Relaxed structures: In2GaTe3

One point defect at a time was put into In2GaTe3: Te-on-Ga antisite; In vacancy; In interstitial. The perfect cell has 24 atoms. Its lattice was held, and the atoms relaxed.

A neutral Te-on-Ga antisite in In2GaTe3 (P-3m1), 24-atom cell, relaxed in r2SCAN (VASP):
{"group": "P-3m1", "cell": {"a": 8.645, "c": 10.634}, "sites": [["Ga", "3e", 0, 0.5, 0], ["In", "2d", "1/3", "2/3", 0.6663], ["In", "6i", 0.1665, 0.333, 0.3261], ["Te", "1a", 0, 0, 0], ["Te", "1b", 0, 0, 0.5], ["Te", "2d", "1/3", "2/3", 0.1611], ["Te", "3f", 0, 0.5, 0.5], ["Te", "6i", 0.1729, 0.3459, 0.8348]]}

A neutral Te-on-Ga antisite in In2GaTe3 (P-3m1), 24-atom cell, relaxed in PBEsol (GPAW):
{"group": "P-3m1", "cell": {"a": 8.497, "c": 10.53}, "sites": [["Ga", "3e", 0, 0.5, 0], ["In", "2d", "1/3", "2/3", 0.6656], ["In", "6i", 0.1664, 0.3329, 0.3261], ["Te", "1a", 0, 0, 0], ["Te", "1b", 0, 0, 0.5], ["Te", "2d", "1/3", "2/3", 0.1574], ["Te", "3f", 0, 0.5, 0.5], ["Te", "6i", 0.1736, 0.3472, 0.8375]]}

A neutral In vacancy in In2GaTe3 (P-3m1), 24-atom cell, relaxed in PBEsol (GPAW):
{"group": "P3m1", "cell": {"a": 8.497, "c": 10.53}, "sites": [["Ga", "1b", "1/3", "2/3", 0.0123], ["Ga", "3d", 0.3299, 0.165, 0.0013], ["In", "1c", "2/3", "1/3", 0.6634], ["In", "3d", 0.1668, 0.3336, 0.6728], ["In", "3d", 0.5005, 0.001, 0.327], ["Te", "1a", 0, 0, 0.8421], ["Te", "1b", "1/3", "2/3", 0.4991], ["Te", "1c", "2/3", "1/3", 0.1563], ["Te", "3d", 0.1679, 0.3359, 0.1533], ["Te", "3d", 0.333, 0.1665, 0.5039], ["Te", "3d", 0.5, 0.0001, 0.842]]}

A neutral In interstitial in In2GaTe3 (P-3m1), 24-atom cell, relaxed in r2SCAN (VASP):
{"group": "P3m1", "cell": {"a": 8.645, "c": 10.634}, "sites": [["Ga", "1c", "2/3", "1/3", 0.7088], ["Ga", "3d", 0.1645, 0.329, 0.0156], ["In", "1a", 0, 0, 0.6865], ["In", "1b", "1/3", "2/3", 0.3476], ["In", "1c", "2/3", "1/3", 0.0245], ["In", "3d", 0.0286, 0.5143, 0.6829], ["In", "3d", 0.3231, 0.1615, 0.3293], ["Te", "1a", 0, 0, 0.1695], ["Te", "1b", "1/3", "2/3", 0.8613], ["Te", "1c", "2/3", "1/3", 0.4533], ["Te", "3d", 0.0138, 0.5069, 0.1725], ["Te", "3d", 0.1633, 0.3266, 0.5089], ["Te", "3d", 0.3194, 0.1597, 0.8736]]}

A neutral In interstitial in In2GaTe3 (P-3m1), 24-atom cell, relaxed in PBEsol (GPAW):
{"group": "P3m1", "cell": {"a": 8.497, "c": 10.53}, "sites": [["Ga", "1a", 0, 0, 0.7249], ["Ga", "3d", 0.5002, 0.0004, 0.0148], ["In", "1a", 0, 0, 0.0276], ["In", "1b", "1/3", "2/3", 0.6857], ["In", "1c", "2/3", "1/3", 0.3505], ["In", "3d", 0.1711, 0.3422, 0.3288], ["In", "3d", 0.3645, 0.1822, 0.6796], ["Te", "1a", 0, 0, 0.4634], ["Te", "1b", "1/3", "2/3", 0.1648], ["Te", "1c", "2/3", "1/3", 0.8646], ["Te", "3d", 0.0096, 0.5048, 0.5072], ["Te", "3d", 0.1735, 0.347, 0.8706], ["Te", "3d", 0.3486, 0.1743, 0.1718]]}
